Computed properties of CsYHgBr6 (P312)

The starting structure is a calculated one from the Alexandria database (agm005070136).

Method
We optimised the atoms and lattice with plane-wave r2SCAN in our DFT code, keeping the symmetry. We then ran G0W0@PBE (ABINIT) on the result. For comparison we relaxed it with PBEsol (our DFT code).

Computing times, on virtual CPUs of a shared AMD EPYC server
Method | k-points | One run
r2SCAN (our DFT code) | 4×4×3 | 37 s on 1 CPU
PBEsol (our DFT code) | 4×4×3 | 29 s on 1 CPU
r2SCAN+D3(BJ) (our DFT code) | 4×4×3 | 23 s on 1 CPU
MGGAC (VASP) | 4×4×3 | not given
HSE06 (VASP) | 2×2×2 | not given
HISS (our DFT code) | 2×2×2 | 47 s on 1 CPU
G0W0@PBE (ABINIT) | 2×2×2 | not given
evGW@r2SCAN (VASP) | 2×2×2 | not given
One run is the wall time to compute the 9-atom cell from scratch, at fixed geometry with those k-points, plus any analysis of its bands, orbitals and charges, which differs between methods.

The G0W0@PBE gap is rough, as its k-mesh is coarse. Spin-orbit coupling is left out of the properties listed below, though the crystal holds Hg. The formation energy's elemental references include the Br2 molecule.

Structure
The crystal is trigonal (P312). Its primitive cell in extended XYZ format, in Å:
9
Lattice="7.2807 0 0 -3.6403 6.3053 0 0 0 8.1533" pbc="T T T"
Br -1.338 2.354 5.712
Br 2.271 3.969 5.712
Br -0.933 6.287 5.712
Br 0.933 6.287 2.441
Br 1.338 2.354 2.441
Br -2.271 3.969 2.441
Y 0 4.204 4.077
Cs 0 0 0
Hg 3.64 2.102 4.077

Properties
Property | r2SCAN | G0W0@PBE | PBEsol
Band gap (eV) | 2.66 | 3.97 | 2.21
Formation energy (eV/atom) | −1.727 | n/a | −1.544
Volume per atom (Å³) | 41.59 | n/a | 39.99
Bulk modulus (GPa) | n/a | n/a | 12

In r2SCAN the gap is nearly direct; the valence edge is mainly Br p; the conduction edge is mainly Hg s and Br p. evGW@r2SCAN tends to overestimate gaps. The self-consistent evGW@r2SCAN in the program VASP gives a band gap of 5.13 eV. The machine-learned potential PET-OMAD-S+D3(BJ) disagrees on the volume per atom, giving 36.04 Å³. LDA in the program GPAW disagrees on the volume per atom, giving 36.14 Å³.

Stability
At 0 K, r2SCAN finds no imaginary vibration at the zone centre, though PBEsol finds a vibration that is very soft or unstable.